Relaxed structures: Mg4CdZn3O8

In Mg4CdZn3O8, one Zn atom in 12 (site 2 of 3) was replaced by Al or Fe. All runs used one cell of 64 atoms, in which the atoms and the lattice relaxed.

Mg4CdZn3O8 (P3m1), relaxed in r2SCAN:
{"group": "P3m1", "cell": {"a": 3.286, "c": 21.085}, "sites": [["Cd", "1b", "1/3", "2/3", 0.9969], ["Mg", "1b", "1/3", "2/3", 0.2584], ["Mg", "1b", "1/3", "2/3", 0.7435], ["Mg", "1c", "2/3", "1/3", 0.3798], ["Mg", "1c", "2/3", "1/3", 0.8648], ["O", "1b", "1/3", "2/3", 0.1647], ["O", "1b", "1/3", "2/3", 0.4057], ["O", "1b", "1/3", "2/3", 0.6498], ["O", "1b", "1/3", "2/3", 0.8913], ["O", "1c", "2/3", "1/3", 0.0432], ["O", "1c", "2/3", "1/3", 0.2863], ["O", "1c", "2/3", "1/3", 0.5272], ["O", "1c", "2/3", "1/3", 0.7713], ["Zn", "1b", "1/3", "2/3", 0.4994], ["Zn", "1c", "2/3", "1/3", 0.1361], ["Zn", "1c", "2/3", "1/3", 0.6211]]}

Mg4CdZn3O8 (P3m1), relaxed in PBEsol:
{"group": "P3m1", "cell": {"a": 3.288, "c": 21.066}, "sites": [["Cd", "1b", "1/3", "2/3", 0.9969], ["Mg", "1b", "1/3", "2/3", 0.2582], ["Mg", "1b", "1/3", "2/3", 0.7437], ["Mg", "1c", "2/3", "1/3", 0.38], ["Mg", "1c", "2/3", "1/3", 0.8655], ["O", "1b", "1/3", "2/3", 0.164], ["O", "1b", "1/3", "2/3", 0.4059], ["O", "1b", "1/3", "2/3", 0.6495], ["O", "1b", "1/3", "2/3", 0.8918], ["O", "1c", "2/3", "1/3", 0.0428], ["O", "1c", "2/3", "1/3", 0.2862], ["O", "1c", "2/3", "1/3", 0.5272], ["O", "1c", "2/3", "1/3", 0.7716], ["Zn", "1b", "1/3", "2/3", 0.4995], ["Zn", "1c", "2/3", "1/3", 0.1357], ["Zn", "1c", "2/3", "1/3", 0.6211]]}

Mg4CdZn3O8 (P3m1), relaxed in r2SCAN+rVV10:
{"group": "P3m1", "cell": {"a": 3.277, "c": 21.032}, "sites": [["Cd", "1c", "2/3", "1/3", 0.9968], ["Mg", "1b", "1/3", "2/3", 0.3798], ["Mg", "1b", "1/3", "2/3", 0.8648], ["Mg", "1c", "2/3", "1/3", 0.2584], ["Mg", "1c", "2/3", "1/3", 0.7435], ["O", "1b", "1/3", "2/3", 0.0433], ["O", "1b", "1/3", "2/3", 0.2863], ["O", "1b", "1/3", "2/3", 0.5272], ["O", "1b", "1/3", "2/3", 0.7713], ["O", "1c", "2/3", "1/3", 0.1646], ["O", "1c", "2/3", "1/3", 0.4058], ["O", "1c", "2/3", "1/3", 0.6497], ["O", "1c", "2/3", "1/3", 0.8913], ["Zn", "1b", "1/3", "2/3", 0.1361], ["Zn", "1b", "1/3", "2/3", 0.621], ["Zn", "1c", "2/3", "1/3", 0.4995]]}

Mg4CdZn3O8 (P3m1), relaxed in HSE06:
{"group": "P3m1", "cell": {"a": 3.294, "c": 21.086}, "sites": [["Cd", "1b", "1/3", "2/3", 0.9973], ["Mg", "1b", "1/3", "2/3", 0.2582], ["Mg", "1b", "1/3", "2/3", 0.7441], ["Mg", "1c", "2/3", "1/3", 0.3793], ["Mg", "1c", "2/3", "1/3", 0.8652], ["O", "1b", "1/3", "2/3", 0.1644], ["O", "1b", "1/3", "2/3", 0.4054], ["O", "1b", "1/3", "2/3", 0.6503], ["O", "1b", "1/3", "2/3", 0.8918], ["O", "1c", "2/3", "1/3", 0.0421], ["O", "1c", "2/3", "1/3", 0.2859], ["O", "1c", "2/3", "1/3", 0.5273], ["O", "1c", "2/3", "1/3", 0.7717], ["Zn", "1b", "1/3", "2/3", 0.4992], ["Zn", "1c", "2/3", "1/3", 0.1358], ["Zn", "1c", "2/3", "1/3", 0.6215]]}

Al substituting for Zn (site 2 of 3) in Mg4CdZn3O8 (P3m1), 1 in 12, relaxed in r2SCAN:
{"group": "P3m1", "cell": {"a": 6.569, "c": 21.084}, "sites": [["Al", "1a", 0, 0, 0.4996], ["Cd", "1a", 0, 0, 0.0047], ["Cd", "3d", 0.5004, 0.0008, 0.0047], ["Mg", "1a", 0, 0, 0.2554], ["Mg", "1a", 0, 0, 0.743], ["Mg", "1c", "2/3", "1/3", 0.1365], ["Mg", "1c", "2/3", "1/3", 0.6195], ["Mg", "3d", 0.0005, 0.5002, 0.2563], ["Mg", "3d", 0.1668, 0.3336, 0.1362], ["Mg", "3d", 0.1676, 0.3351, 0.6188], ["Mg", "3d", 0.5, 0.0001, 0.7416], ["O", "1a", 0, 0, 0.1118], ["O", "1a", 0, 0, 0.3504], ["O", "1a", 0, 0, 0.5845], ["O", "1a", 0, 0, 0.8353], ["O", "1c", "2/3", "1/3", 0.2312], ["O", "1c", "2/3", "1/3", 0.4714], ["O", "1c", "2/3", "1/3", 0.7119], ["O", "1c", "2/3", "1/3", 0.957], ["O", "3d", 0.0002, 0.5001, 0.5919], ["O", "3d", 0.0005, 0.5003, 0.8343], ["O", "3d", 0.0021, 0.501, 0.3518], ["O", "3d", 0.1521, 0.3043, 0.4749], ["O", "3d", 0.1655, 0.331, 0.7111], ["O", "3d", 0.1669, 0.3337, 0.9577], ["O", "3d", 0.1669, 0.3337, 0.2307], ["O", "3d", 0.5001, 0.0003, 0.1116], ["Zn", "1c", "2/3", "1/3", 0.3767], ["Zn", "1c", "2/3", "1/3", 0.865], ["Zn", "3d", 0.1659, 0.3318, 0.3767], ["Zn", "3d", 0.167, 0.334, 0.8657], ["Zn", "3d", 0.5015, 0.003, 0.4988]]}

Al substituting for Zn (site 2 of 3) in Mg4CdZn3O8 (P3m1), 1 in 12, relaxed in PBEsol:
{"group": "P3m1", "cell": {"a": 6.574, "c": 21.068}, "sites": [["Al", "1a", 0, 0, 0.4991], ["Cd", "1a", 0, 0, 0.0046], ["Cd", "3d", 0.5004, 0.0008, 0.0047], ["Mg", "1a", 0, 0, 0.2555], ["Mg", "1a", 0, 0, 0.7434], ["Mg", "1c", "2/3", "1/3", 0.1357], ["Mg", "1c", "2/3", "1/3", 0.6195], ["Mg", "3d", 0.0004, 0.5002, 0.2561], ["Mg", "3d", 0.1667, 0.3335, 0.1354], ["Mg", "3d", 0.1674, 0.3349, 0.6187], ["Mg", "3d", 0.5, 0, 0.7419], ["O", "1a", 0, 0, 0.1108], ["O", "1a", 0, 0, 0.3509], ["O", "1a", 0, 0, 0.5844], ["O", "1a", 0, 0, 0.8362], ["O", "1c", "2/3", "1/3", 0.2306], ["O", "1c", "2/3", "1/3", 0.4714], ["O", "1c", "2/3", "1/3", 0.7123], ["O", "1c", "2/3", "1/3", 0.9574], ["O", "3d", 0.0001, 0.5001, 0.592], ["O", "3d", 0.0005, 0.5003, 0.8351], ["O", "3d", 0.002, 0.501, 0.352], ["O", "3d", 0.1532, 0.3064, 0.4748], ["O", "3d", 0.1655, 0.3309, 0.7115], ["O", "3d", 0.1668, 0.3336, 0.2302], ["O", "3d", 0.1669, 0.3338, 0.958], ["O", "3d", 0.5001, 0.0002, 0.1107], ["Zn", "1c", "2/3", "1/3", 0.3767], ["Zn", "1c", "2/3", "1/3", 0.8653], ["Zn", "3d", 0.1662, 0.3323, 0.3768], ["Zn", "3d", 0.167, 0.3341, 0.866], ["Zn", "3d", 0.5017, 0.0034, 0.4989]]}

Al substituting for Zn (site 2 of 3) in Mg4CdZn3O8 (P3m1), 1 in 12, relaxed in r2SCAN+rVV10:
{"group": "P3m1", "cell": {"a": 6.552, "c": 21.027}, "sites": [["Al", "1a", 0, 0, 0.4994], ["Cd", "1a", 0, 0, 0.0049], ["Cd", "3d", 0.5004, 0.0008, 0.0049], ["Mg", "1a", 0, 0, 0.2555], ["Mg", "1a", 0, 0, 0.743], ["Mg", "1c", "2/3", "1/3", 0.1366], ["Mg", "1c", "2/3", "1/3", 0.6193], ["Mg", "3d", 0.0005, 0.5002, 0.2564], ["Mg", "3d", 0.1668, 0.3336, 0.1362], ["Mg", "3d", 0.1675, 0.3351, 0.6188], ["Mg", "3d", 0.5, 0.0001, 0.7416], ["O", "1a", 0, 0, 0.1119], ["O", "1a", 0, 0, 0.3505], ["O", "1a", 0, 0, 0.5844], ["O", "1a", 0, 0, 0.8354], ["O", "1c", "2/3", "1/3", 0.2314], ["O", "1c", "2/3", "1/3", 0.4714], ["O", "1c", "2/3", "1/3", 0.7119], ["O", "1c", "2/3", "1/3", 0.957], ["O", "3d", 0.0003, 0.5001, 0.5917], ["O", "3d", 0.0005, 0.5003, 0.8343], ["O", "3d", 0.0021, 0.501, 0.3519], ["O", "3d", 0.1523, 0.3047, 0.4748], ["O", "3d", 0.1655, 0.3309, 0.7111], ["O", "3d", 0.1669, 0.3337, 0.2308], ["O", "3d", 0.1669, 0.3337, 0.9576], ["O", "3d", 0.5001, 0.0003, 0.1118], ["Zn", "1c", "2/3", "1/3", 0.3766], ["Zn", "1c", "2/3", "1/3", 0.865], ["Zn", "3d", 0.1659, 0.3319, 0.3767], ["Zn", "3d", 0.167, 0.3341, 0.8657], ["Zn", "3d", 0.5013, 0.0026, 0.4985]]}

Al substituting for Zn (site 2 of 3) in Mg4CdZn3O8 (P3m1), 1 in 12, relaxed in HSE06:
{"group": "P3m1", "cell": {"a": 6.584, "c": 21.091}, "sites": [["Al", "1a", 0, 0, 0.4998], ["Cd", "1a", 0, 0, 0.0043], ["Cd", "3d", 0.5003, 0.0007, 0.0044], ["Mg", "1a", 0, 0, 0.2549], ["Mg", "1a", 0, 0, 0.7431], ["Mg", "1c", "2/3", "1/3", 0.1362], ["Mg", "1c", "2/3", "1/3", 0.6201], ["Mg", "3d", 0.0005, 0.5002, 0.2559], ["Mg", "3d", 0.1668, 0.3336, 0.1359], ["Mg", "3d", 0.1676, 0.3352, 0.6191], ["Mg", "3d", 0.5, 0, 0.7417], ["O", "1a", 0, 0, 0.1111], ["O", "1a", 0, 0, 0.3499], ["O", "1a", 0, 0, 0.5847], ["O", "1a", 0, 0, 0.8353], ["O", "1c", "2/3", "1/3", 0.2308], ["O", "1c", "2/3", "1/3", 0.4716], ["O", "1c", "2/3", "1/3", 0.7124], ["O", "1c", "2/3", "1/3", 0.9578], ["O", "3d", 0, 0.5, 0.5925], ["O", "3d", 0.0006, 0.5003, 0.8344], ["O", "3d", 0.0021, 0.501, 0.3514], ["O", "3d", 0.152, 0.3039, 0.4752], ["O", "3d", 0.1655, 0.3309, 0.7114], ["O", "3d", 0.1668, 0.3336, 0.9584], ["O", "3d", 0.1669, 0.3337, 0.2303], ["O", "3d", 0.5001, 0.0003, 0.111], ["Zn", "1c", "2/3", "1/3", 0.3764], ["Zn", "1c", "2/3", "1/3", 0.8652], ["Zn", "3d", 0.1658, 0.3315, 0.3764], ["Zn", "3d", 0.167, 0.334, 0.8658], ["Zn", "3d", 0.5019, 0.0038, 0.4993]]}

Fe substituting for Zn (site 2 of 3) in Mg4CdZn3O8 (P3m1), 1 in 12, spin-polarized, relaxed in r2SCAN (doubtful: the run may have ended in a false, metastable or unconverged electronic or spin state):
{"group": "P3m1", "cell": {"a": 6.575, "c": 21.111}, "sites": [["Cd", "1a", 0, 0, 0.004], ["Cd", "3d", 0.5001, 0.0001, 0.0041], ["Fe", "1a", 0, 0, 0.4985], ["Mg", "1a", 0, 0, 0.2561], ["Mg", "1a", 0, 0, 0.7426], ["Mg", "1c", "2/3", "1/3", 0.1356], ["Mg", "1c", "2/3", "1/3", 0.6202], ["Mg", "3d", 0.1666, 0.3332, 0.1357], ["Mg", "3d", 0.1672, 0.3345, 0.6202], ["Mg", "3d", 0.5001, 0.0001, 0.7422], ["Mg", "3d", 0.5001, 0.0002, 0.2557], ["O", "1a", 0, 0, 0.1103], ["O", "1a", 0, 0, 0.3507], ["O", "1a", 0, 0, 0.5913], ["O", "1a", 0, 0, 0.8355], ["O", "1c", "2/3", "1/3", 0.2295], ["O", "1c", "2/3", "1/3", 0.4719], ["O", "1c", "2/3", "1/3", 0.7131], ["O", "1c", "2/3", "1/3", 0.9573], ["O", "3d", 0, 0.5, 0.3501], ["O", "3d", 0.0001, 0.5, 0.5932], ["O", "3d", 0.0001, 0.5, 0.1104], ["O", "3d", 0.0001, 0.5001, 0.8352], ["O", "3d", 0.1659, 0.3318, 0.4722], ["O", "3d", 0.1664, 0.3327, 0.7129], ["O", "3d", 0.1666, 0.3331, 0.2297], ["O", "3d", 0.1668, 0.3335, 0.9574], ["Zn", "1c", "2/3", "1/3", 0.3776], ["Zn", "1c", "2/3", "1/3", 0.865], ["Zn", "3d", 0.1668, 0.3336, 0.8652], ["Zn", "3d", 0.1673, 0.3346, 0.3769], ["Zn", "3d", 0.5007, 0.0015, 0.4999]]}

Fe substituting for Zn (site 2 of 3) in Mg4CdZn3O8 (P3m1), 1 in 12, spin-polarized, relaxed in PBEsol:
{"group": "P3m1", "cell": {"a": 6.579, "c": 21.087}, "sites": [["Cd", "1a", 0, 0, 0.004], ["Cd", "3d", 0.5001, 0.0002, 0.0041], ["Fe", "1a", 0, 0, 0.4986], ["Mg", "1a", 0, 0, 0.2559], ["Mg", "1a", 0, 0, 0.7429], ["Mg", "1c", "2/3", "1/3", 0.1349], ["Mg", "1c", "2/3", "1/3", 0.62], ["Mg", "3d", 0.1666, 0.3333, 0.1349], ["Mg", "3d", 0.1673, 0.3345, 0.6199], ["Mg", "3d", 0.5, 0.0001, 0.2557], ["Mg", "3d", 0.5, 0.0001, 0.7424], ["O", "1a", 0, 0, 0.1096], ["O", "1a", 0, 0, 0.3509], ["O", "1a", 0, 0, 0.5909], ["O", "1a", 0, 0, 0.8362], ["O", "1c", "2/3", "1/3", 0.2292], ["O", "1c", "2/3", "1/3", 0.472], ["O", "1c", "2/3", "1/3", 0.7132], ["O", "1c", "2/3", "1/3", 0.9576], ["O", "3d", 0, 0.5, 0.593], ["O", "3d", 0, 0.5, 0.1097], ["O", "3d", 0.0001, 0.5001, 0.8359], ["O", "3d", 0.0002, 0.5001, 0.3506], ["O", "3d", 0.1651, 0.3303, 0.4726], ["O", "3d", 0.1663, 0.3326, 0.713], ["O", "3d", 0.1666, 0.3332, 0.2292], ["O", "3d", 0.1668, 0.3335, 0.9578], ["Zn", "1c", "2/3", "1/3", 0.3776], ["Zn", "1c", "2/3", "1/3", 0.8653], ["Zn", "3d", 0.1668, 0.3336, 0.8655], ["Zn", "3d", 0.1671, 0.3341, 0.3772], ["Zn", "3d", 0.5009, 0.0018, 0.4999]]}

Fe substituting for Zn (site 2 of 3) in Mg4CdZn3O8 (P3m1), 1 in 12, spin-polarized, relaxed in r2SCAN+rVV10 (doubtful: the run may have ended in a false, metastable or unconverged electronic or spin state):
{"group": "P3m1", "cell": {"a": 6.558, "c": 21.056}, "sites": [["Cd", "1a", 0, 0, 0.0041], ["Cd", "3d", 0.5001, 0.0001, 0.0042], ["Fe", "1a", 0, 0, 0.4984], ["Mg", "1a", 0, 0, 0.2561], ["Mg", "1a", 0, 0, 0.7427], ["Mg", "1c", "2/3", "1/3", 0.1356], ["Mg", "1c", "2/3", "1/3", 0.6201], ["Mg", "3d", 0.1666, 0.3332, 0.1357], ["Mg", "3d", 0.1673, 0.3345, 0.6202], ["Mg", "3d", 0.5001, 0.0001, 0.7422], ["Mg", "3d", 0.5001, 0.0002, 0.2558], ["O", "1a", 0, 0, 0.1104], ["O", "1a", 0, 0, 0.3508], ["O", "1a", 0, 0, 0.5912], ["O", "1a", 0, 0, 0.8356], ["O", "1c", "2/3", "1/3", 0.2296], ["O", "1c", "2/3", "1/3", 0.4719], ["O", "1c", "2/3", "1/3", 0.7131], ["O", "1c", "2/3", "1/3", 0.9573], ["O", "3d", 0.0001, 0.5, 0.1105], ["O", "3d", 0.0001, 0.5, 0.5931], ["O", "3d", 0.0001, 0.5001, 0.8352], ["O", "3d", 0.1658, 0.3316, 0.4722], ["O", "3d", 0.1663, 0.3327, 0.7129], ["O", "3d", 0.1666, 0.3331, 0.2297], ["O", "3d", 0.1668, 0.3335, 0.9574], ["O", "3d", 0.5, 0, 0.3502], ["Zn", "1c", "2/3", "1/3", 0.3775], ["Zn", "1c", "2/3", "1/3", 0.865], ["Zn", "3d", 0.1668, 0.3336, 0.8652], ["Zn", "3d", 0.1673, 0.3346, 0.3769], ["Zn", "3d", 0.5008, 0.0015, 0.4998]]}
